Relaxed structures: CaSb2O6

In CaSb2O6, every Ca atom was replaced by Ge, Sr or Ba. Each began in the structure of CaSb2O6, and the atoms and the lattice relaxed within its symmetry.

GeSb2O6 (P-31m), relaxed in r2SCAN (VASP):
{"group": "P-31m", "cell": {"a": 5.278, "c": 4.89}, "sites": [["Ge", "1a", 0, 0, 0], ["O", "6k", 0, 0.3666, 0.2782], ["Sb", "2d", "1/3", "2/3", 0.5]]}

GeSb2O6 (P-31m), relaxed in LDA (SIESTA):
{"group": "P-31m", "cell": {"a": 5.338, "c": 4.732}, "sites": [["Ge", "1a", 0, 0, 0], ["O", "6k", 0, 0.3661, 0.2656], ["Sb", "2d", "1/3", "2/3", 0.5]]}

SrSb2O6 (P-31m), held on the lattice of CaSb2O6, relaxed in PBEsol (VASP):
{"group": "P-31m", "cell": {"a": 5.27, "c": 5.025}, "sites": [["O", "6k", 0, 0.3784, 0.2793], ["Sb", "2d", "1/3", "2/3", 0.5], ["Sr", "1a", 0, 0, 0]]}

SrSb2O6 (P-31m), held on the lattice of CaSb2O6, relaxed in r2SCAN (VASP):
{"group": "P-31m", "cell": {"a": 5.259, "c": 5.039}, "sites": [["O", "6k", 0, 0.3792, 0.2823], ["Sb", "2d", "1/3", "2/3", 0.5], ["Sr", "1a", 0, 0, 0]]}

SrSb2O6 (P-31m), held on the lattice of CaSb2O6, relaxed in LDA (SIESTA):
{"group": "P-31m", "cell": {"a": 5.302, "c": 4.888}, "sites": [["O", "6k", 0, 0.3812, 0.2696], ["Sb", "2d", "1/3", "2/3", 0.5], ["Sr", "1a", 0, 0, 0]]}
